Relaxed structures: In4Ga2AlAs7

One point defect at a time was put into In4Ga2AlAs7: Al-on-Ga antisite (site 1 of 2); In vacancy (site 3 of 4). The perfect cell has 56 atoms. Its lattice was held, and the atoms relaxed.

In4Ga2AlAs7 (R3m), relaxed in r2SCAN:
{"group": "R3m", "cell": {"a": 4.187, "c": 71.979}, "sites": [["Al", "3a", 0, 0, 0.2522], ["As", "3a", 0, 0, 0.1419], ["As", "3a", 0, 0, 0.2864], ["As", "3a", 0, 0, 0.4255], ["As", "3a", 0, 0, 0.5753], ["As", "3a", 0, 0, 0.7143], ["As", "3a", 0, 0, 0.8585], ["As", "3a", 0, 0, 0.9976], ["Ga", "3a", 0, 0, 0.3914], ["Ga", "3a", 0, 0, 0.9636], ["In", "3a", 0, 0, 0.1054], ["In", "3a", 0, 0, 0.5385], ["In", "3a", 0, 0, 0.6775], ["In", "3a", 0, 0, 0.8219]]}

In4Ga2AlAs7 (R3m), relaxed in PBEsol:
{"group": "R3m", "cell": {"a": 4.177, "c": 71.758}, "sites": [["Al", "3a", 0, 0, 0.7478], ["As", "3a", 0, 0, 0.0024], ["As", "3a", 0, 0, 0.1415], ["As", "3a", 0, 0, 0.2857], ["As", "3a", 0, 0, 0.4247], ["As", "3a", 0, 0, 0.5745], ["As", "3a", 0, 0, 0.7135], ["As", "3a", 0, 0, 0.8581], ["Ga", "3a", 0, 0, 0.0365], ["Ga", "3a", 0, 0, 0.6087], ["In", "3a", 0, 0, 0.178], ["In", "3a", 0, 0, 0.3225], ["In", "3a", 0, 0, 0.4615], ["In", "3a", 0, 0, 0.8946]]}

In4Ga2AlAs7 (R3m), relaxed in r2SCAN+D4:
{"group": "R3m", "cell": {"a": 4.171, "c": 71.734}, "sites": [["Al", "3a", 0, 0, 0.2522], ["As", "3a", 0, 0, 0.1419], ["As", "3a", 0, 0, 0.2864], ["As", "3a", 0, 0, 0.4254], ["As", "3a", 0, 0, 0.5754], ["As", "3a", 0, 0, 0.7143], ["As", "3a", 0, 0, 0.8585], ["As", "3a", 0, 0, 0.9976], ["Ga", "3a", 0, 0, 0.3914], ["Ga", "3a", 0, 0, 0.9636], ["In", "3a", 0, 0, 0.1054], ["In", "3a", 0, 0, 0.5386], ["In", "3a", 0, 0, 0.6775], ["In", "3a", 0, 0, 0.8219]]}

A neutral Al-on-Ga antisite (site 1 of 2) in In4Ga2AlAs7 (R3m), 56-atom cell, relaxed in r2SCAN:
{"group": "R3m", "cell": {"a": 8.374, "c": 71.979}, "sites": [["Al", "3a", 0, 0, 0.0364], ["Al", "3a", 0, 0, 0.7478], ["Al", "9b", 0.1668, 0.3337, 0.0811], ["As", "3a", 0, 0, 0.0025], ["As", "3a", 0, 0, 0.1415], ["As", "3a", 0, 0, 0.2857], ["As", "3a", 0, 0, 0.4247], ["As", "3a", 0, 0, 0.5745], ["As", "3a", 0, 0, 0.7136], ["As", "3a", 0, 0, 0.8581], ["As", "9b", 0, 0.5, 0.2857], ["As", "9b", 0.0005, 0.5002, 0.7136], ["As", "9b", 0.1667, 0.3333, 0.1914], ["As", "9b", 0.1667, 0.3334, 0.9079], ["As", "9b", 0.1667, 0.3334, 0.3357], ["As", "9b", 0.1667, 0.3334, 0.758], ["As", "9b", 0.1667, 0.3334, 0.4749], ["Ga", "3a", 0, 0, 0.6086], ["Ga", "9b", 0.0003, 0.5001, 0.0364], ["Ga", "9b", 0.1667, 0.3334, 0.9419], ["In", "3a", 0, 0, 0.1781], ["In", "3a", 0, 0, 0.3225], ["In", "3a", 0, 0, 0.4615], ["In", "3a", 0, 0, 0.8946], ["In", "9b", 0.1667, 0.3333, 0.228], ["In", "9b", 0.1667, 0.3334, 0.7948], ["In", "9b", 0.1667, 0.3334, 0.5114], ["In", "9b", 0.1667, 0.3335, 0.6558]]}

A neutral Al-on-Ga antisite (site 1 of 2) in In4Ga2AlAs7 (R3m), 56-atom cell, relaxed in PBEsol:
{"group": "R3m", "cell": {"a": 8.355, "c": 71.758}, "sites": [["Al", "3a", 0, 0, 0.2521], ["Al", "3a", 0, 0, 0.9635], ["Al", "9b", 0.0004, 0.5002, 0.2522], ["As", "3a", 0, 0, 0.1419], ["As", "3a", 0, 0, 0.2864], ["As", "3a", 0, 0, 0.4255], ["As", "3a", 0, 0, 0.5752], ["As", "3a", 0, 0, 0.7143], ["As", "3a", 0, 0, 0.8585], ["As", "3a", 0, 0, 0.9976], ["As", "9b", 0, 0.5, 0.2865], ["As", "9b", 0, 0.5, 0.4255], ["As", "9b", 0, 0.5, 0.9976], ["As", "9b", 0.0001, 0.5, 0.5753], ["As", "9b", 0.0001, 0.5001, 0.8585], ["As", "9b", 0.1667, 0.3333, 0.4753], ["As", "9b", 0.1667, 0.3334, 0.0476], ["Ga", "3a", 0, 0, 0.3913], ["Ga", "9b", 0, 0.5, 0.3913], ["Ga", "9b", 0.1667, 0.3335, 0.2969], ["In", "3a", 0, 0, 0.1054], ["In", "3a", 0, 0, 0.5385], ["In", "3a", 0, 0, 0.6775], ["In", "3a", 0, 0, 0.822], ["In", "9b", 0, 0.5, 0.5385], ["In", "9b", 0.0001, 0.5, 0.8219], ["In", "9b", 0.0002, 0.5001, 0.6776], ["In", "9b", 0.1667, 0.3333, 0.4387]]}

A neutral Al-on-Ga antisite (site 1 of 2) in In4Ga2AlAs7 (R3m), 56-atom cell, relaxed in r2SCAN+D4:
{"group": "R3m", "cell": {"a": 8.343, "c": 71.734}, "sites": [["Al", "3a", 0, 0, 0.0364], ["Al", "3a", 0, 0, 0.7478], ["Al", "9b", 0.1668, 0.3337, 0.0811], ["As", "3a", 0, 0, 0.0025], ["As", "3a", 0, 0, 0.1415], ["As", "3a", 0, 0, 0.2857], ["As", "3a", 0, 0, 0.4247], ["As", "3a", 0, 0, 0.5746], ["As", "3a", 0, 0, 0.7136], ["As", "3a", 0, 0, 0.8581], ["As", "9b", 0, 0.5, 0.8581], ["As", "9b", 0.0001, 0.5, 0.2857], ["As", "9b", 0.0005, 0.5002, 0.7136], ["As", "9b", 0.1667, 0.3333, 0.3358], ["As", "9b", 0.1667, 0.3333, 0.9079], ["As", "9b", 0.1667, 0.3334, 0.7579], ["As", "9b", 0.1667, 0.3334, 0.4749], ["Ga", "3a", 0, 0, 0.6086], ["Ga", "9b", 0.0003, 0.5001, 0.0364], ["Ga", "9b", 0.1667, 0.3334, 0.942], ["In", "3a", 0, 0, 0.1781], ["In", "3a", 0, 0, 0.3225], ["In", "3a", 0, 0, 0.4615], ["In", "3a", 0, 0, 0.8946], ["In", "9b", 0, 0.5, 0.8946], ["In", "9b", 0.1667, 0.3333, 0.7948], ["In", "9b", 0.1667, 0.3334, 0.5114], ["In", "9b", 0.1667, 0.3335, 0.6558]]}

A neutral In vacancy (site 3 of 4) in In4Ga2AlAs7 (R3m), 56-atom cell, relaxed in r2SCAN:
{"group": "R3m", "cell": {"a": 8.374, "c": 71.979}, "sites": [["Al", "3a", 0, 0, 0.2478], ["Al", "9b", 0.167, 0.334, 0.5813], ["As", "3a", 0, 0, 0.074], ["As", "3a", 0, 0, 0.2134], ["As", "3a", 0, 0, 0.3636], ["As", "3a", 0, 0, 0.5023], ["As", "3a", 0, 0, 0.642], ["As", "3a", 0, 0, 0.7841], ["As", "3a", 0, 0, 0.9252], ["As", "9b", 0.0002, 0.5001, 0.9248], ["As", "9b", 0.0015, 0.5007, 0.502], ["As", "9b", 0.0396, 0.5198, 0.0729], ["As", "9b", 0.1669, 0.3338, 0.547], ["As", "9b", 0.167, 0.3341, 0.1185], ["As", "9b", 0.1675, 0.3349, 0.9757], ["As", "9b", 0.1684, 0.3368, 0.6919], ["Ga", "3a", 0, 0, 0.1079], ["Ga", "3a", 0, 0, 0.5363], ["Ga", "9b", 0.0006, 0.5003, 0.5361], ["Ga", "9b", 0.0026, 0.5013, 0.1067], ["In", "3a", 0, 0, 0.679], ["In", "3a", 0, 0, 0.8209], ["In", "3a", 0, 0, 0.9625], ["In", "9b", 0.0005, 0.5003, 0.9618], ["In", "9b", 0.0108, 0.5054, 0.3956], ["In", "9b", 0.1667, 0.3335, 0.1551], ["In", "9b", 0.1755, 0.3511, 0.0127]]}

A neutral In vacancy (site 3 of 4) in In4Ga2AlAs7 (R3m), 56-atom cell, relaxed in PBEsol:
{"group": "R3m", "cell": {"a": 8.355, "c": 71.758}, "sites": [["Al", "3a", 0, 0, 0.7522], ["Al", "9b", 0.0011, 0.5005, 0.7519], ["As", "3a", 0, 0, 0.0744], ["As", "3a", 0, 0, 0.2165], ["As", "3a", 0, 0, 0.3578], ["As", "3a", 0, 0, 0.4978], ["As", "3a", 0, 0, 0.6348], ["As", "3a", 0, 0, 0.7868], ["As", "3a", 0, 0, 0.9263], ["As", "9b", 0.0007, 0.5003, 0.7864], ["As", "9b", 0.0011, 0.5005, 0.2151], ["As", "9b", 0.0027, 0.5013, 0.3572], ["As", "9b", 0.0039, 0.502, 0.6413], ["As", "9b", 0.1668, 0.3337, 0.4084], ["As", "9b", 0.1677, 0.3355, 0.8315], ["As", "9b", 0.1914, 0.3828, 0.261], ["Ga", "3a", 0, 0, 0.4636], ["Ga", "3a", 0, 0, 0.8922], ["Ga", "9b", 0.1671, 0.3342, 0.7973], ["Ga", "9b", 0.1684, 0.3368, 0.2271], ["In", "3a", 0, 0, 0.037], ["In", "3a", 0, 0, 0.1796], ["In", "3a", 0, 0, 0.3209], ["In", "9b", 0.0003, 0.5002, 0.1785], ["In", "9b", 0.0215, 0.5107, 0.3202], ["In", "9b", 0.1671, 0.3342, 0.3714], ["In", "9b", 0.1738, 0.3476, 0.9376]]}

A neutral In vacancy (site 3 of 4) in In4Ga2AlAs7 (R3m), 56-atom cell, relaxed in r2SCAN+D4:
{"group": "R3m", "cell": {"a": 8.343, "c": 71.734}, "sites": [["Al", "3a", 0, 0, 0.2478], ["Al", "9b", 0.1671, 0.3341, 0.5814], ["As", "3a", 0, 0, 0.074], ["As", "3a", 0, 0, 0.2134], ["As", "3a", 0, 0, 0.3639], ["As", "3a", 0, 0, 0.5023], ["As", "3a", 0, 0, 0.642], ["As", "3a", 0, 0, 0.7839], ["As", "3a", 0, 0, 0.9253], ["As", "9b", 0.0002, 0.5001, 0.9248], ["As", "9b", 0.0018, 0.5009, 0.502], ["As", "9b", 0.0426, 0.5213, 0.0728], ["As", "9b", 0.1669, 0.3338, 0.547], ["As", "9b", 0.1671, 0.3342, 0.1184], ["As", "9b", 0.1676, 0.3352, 0.9758], ["As", "9b", 0.1684, 0.3368, 0.692], ["Ga", "3a", 0, 0, 0.1079], ["Ga", "3a", 0, 0, 0.5364], ["Ga", "9b", 0.0007, 0.5004, 0.5361], ["Ga", "9b", 0.003, 0.5015, 0.1066], ["In", "3a", 0, 0, 0.679], ["In", "3a", 0, 0, 0.8208], ["In", "3a", 0, 0, 0.9625], ["In", "9b", 0.0007, 0.5003, 0.9618], ["In", "9b", 0.0117, 0.5059, 0.3957], ["In", "9b", 0.1668, 0.3336, 0.155], ["In", "9b", 0.1759, 0.3517, 0.0128]]}
